Crystal record: Cr3AsO7 (R3m)

The starting structure is that of Ga3PO7 (R3m), with Ga replaced by Cr, and P replaced by As.

Method
VASP relaxed the atoms and the lattice in PBE+U, with PBE PAW potentials (O, Cr_pv, As), a 520 eV cutoff, Gaussian smearing of 0.05 eV, U = 3.7 eV on Cr d and 5×5×5 k-points along the computed cell's own vectors. r2SCAN was run once at that geometry, with no U, from the same starting spins. Its potential for Cr has the 3p shell in the core. The spins are collinear and spin–orbit coupling is left out, so no moment has an orbital part. An atom's moment is the part within a sphere round it, so the atoms' moments needn't add up to the cell's. In a test, such moments on V to Ni lay typically 0.2 to 0.4 μB from measured ordered moments. In a test, a search of spin orders like the one below ended with antiparallel spins for three in four known antiferromagnets, and with parallel ones for seven in eight ferromagnets.

Computing times, on virtual CPUs of a shared Intel Xeon server
Method | k-points | Work | Runs | Total CPU time
PBE+U (VASP) | 5×5×5 | 1 cell of 11 atoms, relaxed | 7 | 84 min
r2SCAN (VASP) | 5×5×5 | 1 cell of 11 atoms, fixed geometry | 1 | 4.9 min
A total includes any relaxation, mostly from another method's geometry, and further runs for band edges, spin states, other properties or references, whose cells and meshes can differ.

A machine-learned potential finds that the relaxed structure, once disturbed, distorts and gains about 97 meV per atom or more. The PBE+U formation energy is against the pure elements, each relaxed by the same method but with no U on Cr. It includes the fitted corrections of Wang et al. (2021) that the Materials Project uses: −0.687 eV for each O and −1.999 eV for each Cr. In a test on known compounds, such values lay typically 0.05 eV per atom from measured enthalpies, and over 0.18 in one case of ten. It doesn't show whether the crystal is stable against other compounds.

Results
Net spin moment of the 11-atom cell: PBE+U gives 9.00 μB, r2SCAN gives 9.00 μB
Formation energy: PBE+U gives −1.948 eV/atom
Volume: PBE+U gives 12.66 Å³ per atom

In PBE+U the state given has parallel spins, and a gap at the computed k-points. Its spins started with sizes of 4 μB on Cr. The crystal was first relaxed from a start with parallel spins, and two other patterns of signs were then tried at that geometry. The first state is the one given. The nearest other had antiparallel spins that cancel, and lay 7 meV per atom of Cr above it. So small a difference leaves the true order open. The relaxation kept the symmetry of the atoms and their starting spins. Any distortions of under 0.02 Å were then averaged out.

Structure
The crystal is trigonal (R3m). Its 11-atom cell in extended XYZ format, in Å:
11
Lattice="4.0954 2.3645 2.3961 -4.0954 2.3645 2.3961 0 -4.729 2.3961" pbc="T T T"
O 0 -3.067 3.69
O 1.468 -0.848 4.347
O 0 1.695 4.347
O -2.656 1.533 3.69
O 2.656 1.533 3.69
O 0 0 6.354
O -1.468 -0.848 4.347
Cr 0 -1.803 5.178
Cr -1.561 0.901 5.178
Cr 1.561 0.901 5.178
As 0 0 0.95

Spin moments in μB, in the same order of atoms:
PBE+U: 0.00 −0.07 −0.07 0.00 0.00 −0.05 −0.07 2.98 2.98 2.98 0.02
r2SCAN: 0.01 −0.05 −0.05 0.01 0.01 −0.03 −0.05 2.94 2.94 2.94 0.03